HfPdRuCu (P4/mmm)

HfPdRuCu was derived from HfRh2Cu (P4/mmm) by replacing Rh by Ru, then making a 1 + 1 superlattice of Ru and Pd (001) planes.

Method
Structure relaxed by r2SCAN in the program VASP. Also run on that structure: the hybrid HSE06 (VASP) and RPA@r2SCAN (VASP). Relaxed separately: the machine-learned potential PET-OMAD-S.

Computing times, on virtual CPUs of a shared Intel Xeon server
Method | k-points | One run
r2SCAN (VASP) | 9×9×5 | not given
r2SCAN (GPAW) | 9×9×5 | 3.9 min on 8 CPUs
r2SCAN+rVV10 (VASP) | 9×9×5 | not given
TM (VASP) | 9×9×5 | not given
HSE06 (VASP) | 8×8×6 | not given
RPA@r2SCAN (VASP) | n/a | not given
PET-OMAD-S | n/a | under 1 s on 1 CPU
One run is the wall time to compute the 8-atom cell from scratch, at fixed geometry with those k-points, plus any analysis of its bands, orbitals and charges, which differs between methods. HSE06 (VASP) takes its exact exchange from every second k-point along each axis. The RPA's time for a cell covers about twenty starts of its program, on the primitive cell and several k-meshes, which count as one run.

The RPA's numerical error is about 5 meV per atom in a crystal with a clear gap and 15 in one without, or at times three times that, so it doesn't resolve smaller differences. HSE06 tends to make a metal's bands too wide and its moments too large, so a GGA is often nearer to measurement. The density of states is a broadened average over interpolated bands, and can be 20% or more from the value at the Fermi level itself.

Structure
data_HfPdRuCu
_symmetry_space_group_name_H-M 'P4/mmm'
_symmetry_Int_Tables_number 123
_cell_length_a 4.006
_cell_length_b 4.006
_cell_length_c 7.404
_cell_angle_alpha 90
_cell_angle_beta 90
_cell_angle_gamma 90
loop_
_atom_site_label
_atom_site_fract_x
_atom_site_fract_y
_atom_site_fract_z
Cu1 0.5 0.5 0.2544
Pd1 0 0.5 0
Ru1 0 0.5 0.5
Hf1 0 0 0.2627

Stability
At 0 K, PET-OMAD-S finds no imaginary vibration in a supercell of 32 atoms.

Properties
Property | Method and value
Formation energy (eV/atom) | r2SCAN gives −0.525, RPA@r2SCAN gives −0.499, PET-OMAD-S gives −0.499
Volume per atom (Å³) | r2SCAN gives 14.86, PET-OMAD-S gives 14.64
Bulk modulus (GPa) | PET-OMAD-S gives 183
Density of states within 0.4 eV of E_F (states/eV per atom) | r2SCAN gives 0.56, HSE06 gives 0.39

It has no band gap in r2SCAN. It has none in HSE06 either.